Relaxed structures: CdGeAs2

In CdGeAs2, one Cd atom in 8 was replaced by Mg, Co or Ni. All runs used one cell of 32 atoms, in which the atoms and the lattice relaxed.

Mg substituting for Cd in CdGeAs2 (I-42d), 1 in 8, relaxed in r2SCAN (VASP):
{"group": "I-4", "cell": {"a": 8.467, "c": 22.51}, "sites": [["As", "8g", 0.0134, 0.2355, 0.1872], ["As", "8g", 0.0138, 0.7361, 0.4371], ["As", "8g", 0.0143, 0.7352, 0.9376], ["As", "8g", 0.0173, 0.238, 0.6891], ["Cd", "2a", 0, 0, 0], ["Cd", "2b", 0, 0, 0.5], ["Cd", "2c", 0, 0.5, 0.25], ["Cd", "8g", 0.2464, 0.7495, 0.6258], ["Ge", "4e", 0, 0, 0.2499], ["Ge", "4f", 0, 0.5, 0.0004], ["Ge", "8g", 0.2498, 0.2501, 0.1251], ["Mg", "2d", 0, 0.5, 0.75]]}

Mg substituting for Cd in CdGeAs2 (I-42d), 1 in 8, relaxed in PBEsol (Quantum ESPRESSO):
{"group": "I-4", "cell": {"a": 8.437, "c": 22.508}, "sites": [["As", "8g", 0.0116, 0.2372, 0.1872], ["As", "8g", 0.0116, 0.7374, 0.4372], ["As", "8g", 0.0127, 0.737, 0.9375], ["As", "8g", 0.0163, 0.2384, 0.6887], ["Cd", "2a", 0, 0, 0], ["Cd", "2b", 0, 0, 0.5], ["Cd", "2c", 0, 0.5, 0.25], ["Cd", "8g", 0.2462, 0.7493, 0.6259], ["Ge", "4e", 0, 0, 0.2499], ["Ge", "4f", 0, 0.5, 0.0003], ["Ge", "8g", 0.2492, 0.2506, 0.1249], ["Mg", "2d", 0, 0.5, 0.75]]}

Ni substituting for Cd in CdGeAs2 (I-42d), 1 in 8, spin-polarized, relaxed in r2SCAN (VASP):
{"group": "I-4", "cell": {"a": 8.384, "c": 22.49}, "sites": [["As", "8g", 0.0124, 0.7337, 0.9387], ["As", "8g", 0.0138, 0.2577, 0.696], ["As", "8g", 0.0143, 0.2352, 0.1865], ["As", "8g", 0.0148, 0.7407, 0.4344], ["Cd", "2a", 0, 0, 0], ["Cd", "2b", 0, 0, 0.5], ["Cd", "2c", 0, 0.5, 0.25], ["Cd", "8g", 0.2423, 0.7472, 0.6274], ["Ge", "4e", 0, 0, 0.2492], ["Ge", "4f", 0, 0.5, 0.0035], ["Ge", "8g", 0.2432, 0.2556, 0.6269], ["Ni", "2d", 0, 0.5, 0.75]]}

Ni substituting for Cd in CdGeAs2 (I-42d), 1 in 8, spin-polarized, relaxed in PBEsol (Quantum ESPRESSO) (doubtful):
{"group": "I-4", "cell": {"a": 8.324, "c": 22.602}, "sites": [["As", "8g", 0.0097, 0.2624, 0.6968], ["As", "8g", 0.0108, 0.7351, 0.9385], ["As", "8g", 0.0128, 0.2367, 0.1866], ["As", "8g", 0.0144, 0.7428, 0.4341], ["Cd", "2a", 0, 0, 0], ["Cd", "2b", 0, 0, 0.5], ["Cd", "2c", 0, 0.5, 0.25], ["Cd", "8g", 0.2427, 0.7478, 0.627], ["Ge", "4e", 0, 0, 0.2495], ["Ge", "4f", 0, 0.5, 0.0037], ["Ge", "8g", 0.2416, 0.2568, 0.6275], ["Ni", "2d", 0, 0.5, 0.75]]}
